Relaxed structures: Ti2AlC

One point defect at a time was put into Ti2AlC: C vacancy; Ti-on-Al antisite; Ti vacancy. The perfect cell has 32 atoms. Its lattice was held, and the atoms relaxed.

A neutral C vacancy in Ti2AlC (P63/mmc), 32-atom cell, relaxed in PBEsol (VASP):
{"group": "P-3m1", "cell": {"a": 6.076, "c": 13.637}, "sites": [["Al", "2d", "1/3", "2/3", 0.2507], ["Al", "6i", 0.1665, 0.333, 0.7501], ["C", "1b", 0, 0, 0.5], ["C", "3e", 0, 0.5, 0], ["C", "3f", 0, 0.5, 0.5], ["Ti", "2d", "1/3", "2/3", 0.5834], ["Ti", "2d", "1/3", "2/3", 0.9163], ["Ti", "6i", 0.1666, 0.3333, 0.4166], ["Ti", "6i", 0.1718, 0.3436, 0.0854]]}

A neutral Ti-on-Al antisite in Ti2AlC (P63/mmc), 32-atom cell, relaxed in PBEsol (VASP):
{"group": "P-6m2", "cell": {"a": 6.076, "c": 13.637}, "sites": [["Al", "1e", "2/3", "1/3", 0], ["Al", "3j", 0.1668, 0.3336, 0], ["Al", "3k", 0.0024, 0.5012, 0.5], ["C", "2h", "1/3", "2/3", 0.249], ["C", "6n", 0.333, 0.1665, 0.2486], ["Ti", "1b", 0, 0, 0.5], ["Ti", "2g", 0, 0, 0.1649], ["Ti", "2i", "2/3", "1/3", 0.3358], ["Ti", "6n", 0.1663, 0.3327, 0.3326], ["Ti", "6n", 0.5004, 0.0007, 0.166]]}

A neutral Ti vacancy in Ti2AlC (P63/mmc), 32-atom cell, relaxed in PBEsol (VASP):
{"group": "P3m1", "cell": {"a": 6.076, "c": 13.637}, "sites": [["Al", "1a", 0, 0, 0.7512], ["Al", "1c", "2/3", "1/3", 0.2496], ["Al", "3d", 0.0048, 0.5024, 0.75], ["Al", "3d", 0.166, 0.332, 0.2508], ["C", "1b", "1/3", "2/3", 0.002], ["C", "1b", "1/3", "2/3", 0.5006], ["C", "3d", 0.3337, 0.1669, 0.5007], ["C", "3d", 0.3442, 0.1721, 0.9967], ["Ti", "1a", 0, 0, 0.4171], ["Ti", "1c", "2/3", "1/3", 0.5844], ["Ti", "1c", "2/3", "1/3", 0.9115], ["Ti", "3d", 0.1627, 0.3254, 0.9196], ["Ti", "3d", 0.1667, 0.3334, 0.5837], ["Ti", "3d", 0.5001, 0.0003, 0.417], ["Ti", "3d", 0.5033, 0.0065, 0.0814]]}
